Relaxed structures: SrRh2SiGe

In SrRh2SiGe, one Ge atom in 5 was replaced by As or Pb. All runs used one cell of 25 atoms, in which the atoms and the lattice relaxed.

As substituting for Ge in SrRh2SiGe (I4mm), 1 in 5, relaxed in r2SCAN:
{"group": "I4", "cell": {"a": 9.264, "c": 10.79}, "sites": [["As", "2a", 0, 0, 0.0275], ["Ge", "8c", 0.1002, 0.6991, 0.5313], ["Rh", "4b", 0, 0.5, 0.1554], ["Rh", "8c", 0.099, 0.1982, 0.1556], ["Rh", "8c", 0.1008, 0.2004, 0.6543], ["Si", "2a", 0, 0, 0.7559], ["Si", "8c", 0.0999, 0.6998, 0.2618], ["Sr", "2a", 0, 0, 0.4016], ["Sr", "8c", 0.1001, 0.7007, 0.9006]]}

As substituting for Ge in SrRh2SiGe (I4mm), 1 in 5, relaxed in PBEsol:
{"group": "I4", "cell": {"a": 9.218, "c": 10.566}, "sites": [["As", "2a", 0, 0, 0.0242], ["Ge", "8c", 0.1001, 0.6995, 0.5281], ["Rh", "4b", 0, 0.5, 0.1551], ["Rh", "8c", 0.0989, 0.1982, 0.1549], ["Rh", "8c", 0.1007, 0.2002, 0.6547], ["Si", "2a", 0, 0, 0.7611], ["Si", "8c", 0.0999, 0.6999, 0.265], ["Sr", "2a", 0, 0, 0.4016], ["Sr", "8c", 0.1003, 0.7002, 0.9005]]}

As substituting for Ge in SrRh2SiGe (I4mm), 1 in 5, relaxed in r2SCAN+SOC:
{"group": "I4", "cell": {"a": 9.265, "c": 10.787}, "sites": [["As", "2a", 0, 0, 0.0274], ["Ge", "8c", 0.1003, 0.6991, 0.5313], ["Rh", "4b", 0, 0.5, 0.1553], ["Rh", "8c", 0.099, 0.1982, 0.1556], ["Rh", "8c", 0.1008, 0.2004, 0.6543], ["Si", "2a", 0, 0, 0.7559], ["Si", "8c", 0.0999, 0.6998, 0.2618], ["Sr", "2a", 0, 0, 0.4017], ["Sr", "8c", 0.1001, 0.7007, 0.9006]]}

As substituting for Ge in SrRh2SiGe (I4mm), 1 in 5, relaxed in HSE06:
{"group": "I4", "cell": {"a": 9.235, "c": 10.735}, "sites": [["As", "2a", 0, 0, 0.027], ["Ge", "8c", 0.1004, 0.6992, 0.532], ["Rh", "4b", 0, 0.5, 0.1555], ["Rh", "8c", 0.0988, 0.1979, 0.1552], ["Rh", "8c", 0.1007, 0.2002, 0.6549], ["Si", "2a", 0, 0, 0.7569], ["Si", "8c", 0.0999, 0.7, 0.2613], ["Sr", "2a", 0, 0, 0.4012], ["Sr", "8c", 0.1004, 0.7004, 0.9002]]}

Pb substituting for Ge in SrRh2SiGe (I4mm), 1 in 5, relaxed in r2SCAN:
{"group": "I4", "cell": {"a": 9.332, "c": 10.952}, "sites": [["Ge", "8c", 0.1021, 0.6986, 0.5349], ["Pb", "2a", 0, 0, 0.0131], ["Rh", "4b", 0, 0.5, 0.1561], ["Rh", "8c", 0.0995, 0.2011, 0.6535], ["Rh", "8c", 0.1021, 0.2042, 0.1619], ["Si", "2a", 0, 0, 0.7497], ["Si", "8c", 0.1011, 0.6992, 0.2598], ["Sr", "2a", 0, 0, 0.4021], ["Sr", "8c", 0.1026, 0.6914, 0.8981]]}

Pb substituting for Ge in SrRh2SiGe (I4mm), 1 in 5, relaxed in PBEsol:
{"group": "I4", "cell": {"a": 9.284, "c": 10.719}, "sites": [["Ge", "8c", 0.1021, 0.6982, 0.5307], ["Pb", "2a", 0, 0, 0.012], ["Rh", "4b", 0, 0.5, 0.1561], ["Rh", "8c", 0.0999, 0.2018, 0.6526], ["Rh", "8c", 0.1022, 0.2045, 0.1626], ["Si", "2a", 0, 0, 0.7496], ["Si", "8c", 0.1011, 0.6988, 0.2643], ["Sr", "2a", 0, 0, 0.4021], ["Sr", "8c", 0.102, 0.6924, 0.8983]]}

Pb substituting for Ge in SrRh2SiGe (I4mm), 1 in 5, relaxed in r2SCAN+SOC:
{"group": "I4", "cell": {"a": 9.331, "c": 10.943}, "sites": [["Ge", "8c", 0.1021, 0.6985, 0.5349], ["Pb", "2a", 0, 0, 0.0125], ["Rh", "4b", 0, 0.5, 0.1561], ["Rh", "8c", 0.0996, 0.2011, 0.6535], ["Rh", "8c", 0.1019, 0.204, 0.1619], ["Si", "2a", 0, 0, 0.7495], ["Si", "8c", 0.1011, 0.6992, 0.26], ["Sr", "2a", 0, 0, 0.4022], ["Sr", "8c", 0.1026, 0.6917, 0.8982]]}

Pb substituting for Ge in SrRh2SiGe (I4mm), 1 in 5, relaxed in HSE06:
{"group": "I4", "cell": {"a": 9.308, "c": 10.901}, "sites": [["Ge", "8c", 0.1025, 0.6984, 0.5359], ["Pb", "2a", 0, 0, 0.0127], ["Rh", "4b", 0, 0.5, 0.1563], ["Rh", "8c", 0.0995, 0.2011, 0.6538], ["Rh", "8c", 0.1019, 0.2036, 0.162], ["Si", "2a", 0, 0, 0.749], ["Si", "8c", 0.1011, 0.6993, 0.2592], ["Sr", "2a", 0, 0, 0.402], ["Sr", "8c", 0.1027, 0.6911, 0.8976]]}
